Computed properties of BeZnSi2As4 (C2)

This crystal was modelled from BeZnSi2As4 (I-4) by rearranging the Be and Zn atoms into a pattern of space group C2.

We optimised the atoms and lattice with plane-wave HSE06 in VASP, keeping the symmetry. For comparison we relaxed it with r2SCAN (VASP) and the machine-learned potential MACE-MPA-0.

Computing times, on virtual CPUs of a shared Intel Xeon server
Method | k-points | One run
HSE06 (VASP) | 2×2×2 | 7.4 min on 8 CPUs
r2SCAN (VASP) | 4×4×4 | 3.8 min on 12 CPUs
mBEEF (VASP) | 4×4×4 | 8.2 min on 6 CPUs
HSEsol (VASP) | 2×2×2 | 3.2 min on 16 CPUs
MACE-MPA-0 | n/a | under 1 s on 1 CPU
One run is the wall time to compute the 24-atom cell from scratch, at fixed geometry with those k-points, plus any analysis of its bands, orbitals and charges, which differs between methods. Semilocal runs correct the energies, forces and stresses of HSE06 (VASP) for a coarse k-mesh, and a single run's time leaves them out.

The HSE06 k-mesh is coarse, which can put its gap about 0.1 eV off.

Monoclinic, C2 (No. 5), with a = 7.731 Å, b = 10.792 Å, c = 12.236 Å, β = 108.4°
Be 4c (0.166, 0.1674, 0.3354), 2b (0, 0.9180, 1/2)
Zn 2a (0, 0.6669, 0), 4c (0.162, 0.4170, 0.8318)
Si 4c (0.329, 0.1673, 0.6557), 2a (0, 0.1648, 0), 2b (0, 0.4179, 1/2), 4c (0.340, 0.4156, 0.1777)
As 4c (0.251, 0.2959, 0.4904), 4c (0.085, 0.7893, 0.1772), 4c (0.094, 0.2836, 0.1722), 4c (0.072, 0.0439, 0.6563), 4c (0.411, 0.0491, 0.3385), 4c (0.260, 0.5371, 0.0098)

At 0 K, MACE-MPA-0 finds no imaginary vibration at the zone centre.

Property | HSE06 | r2SCAN | MACE-MPA-0
Band gap (eV) | 1.71 | 1.34 | n/a
Formation energy (eV/atom) | −0.291 | −0.280 | −0.195
Volume per atom (Å³) | 20.18 | 20.21 | 20.86
Bulk modulus (GPa) | n/a | n/a | 74
Harmonic-mean hole mass (m_e) | n/a | 0.24 | n/a

In HSE06 the gap is direct in this ordered cell; the valence edge is mainly As p.